Monoclinic In2Ge2ScGaSe6 from first principles

This crystal was derived from InGeGaTe3 (Imm2; itself made from InTe by substitution) by replacing 50% of the Ga by Sc in an ordered pattern, then replacing Te by Se.

Our DFT code relaxed the cell in r2SCAN, with our DFT code's soft PAW datasets, plane waves to 500 eV, Gaussian smearing of 0.1 eV. A copy was also relaxed with PBEsol (our DFT code), the machine-learned potential PET-MAD-S 1.6 and the hybrid HSE06 (our DFT code).

Computing times, on virtual CPUs of a shared AMD EPYC server
Method | k-points | One run
r2SCAN (our DFT code) | 5×5×4 | 2.5 min on 1 CPU
PBEsol (our DFT code) | 5×5×4 | 84 s on 1 CPU
revTPSS (VASP) | 5×5×4 | not given
TM (VASP) | 5×5×4 | not given
HSE06 (our DFT code) | 5×5×4 | 78 s on 8 CPUs
PET-MAD-S 1.6 | n/a | under 1 s on 1 CPU
One run is the wall time to compute the 12-atom cell from scratch, at fixed geometry with those k-points, plus any analysis of its bands, orbitals and charges, which differs between methods.

The density of states is a broadened average over interpolated bands, and can be 20% or more from the value at the Fermi level itself.

The crystal is monoclinic (C2). Its primitive cell in POSCAR format:
In2Ge2ScGaSe6
1.0
-2.1424 -2.889 -6.1285
2.1424 2.889 -6.1285
4.0588 -5.6159 0
Sc Ga Ge In Se
1 1 2 2 6
Direct
0.1635 0.1635 0.5
0.6643 0.6643 0
0.0215 0.0215 0
0.4821 0.4821 0.5
0.3318 0.3318 0
0.8389 0.8389 0.5
0.7667 0.2513 0.7409
0.2513 0.7667 0.2591
0.1109 0.5487 0.7343
0.5487 0.1109 0.2657
0.3805 0.9397 0.7564
0.9397 0.3805 0.2436

At 0 K, r2SCAN finds it unstable, with imaginary vibration at the zone centre (down to 93i cm⁻¹).

Method | Formation energy (eV/atom) | Volume per atom (Å³) | Density of states within 0.4 eV of E_F (states/eV per atom) | Highest phonon at Γ (cm⁻¹)
r2SCAN | −0.630 | 24.27 | 0.23 | 221
PBEsol | −0.578 | 23.02 | 0.28 | 214
PET-MAD-S 1.6 | −0.642 | 24.24 | n/a | 224
HSE06 | −0.614 | 24.91 | n/a | 237

It has no band gap in r2SCAN.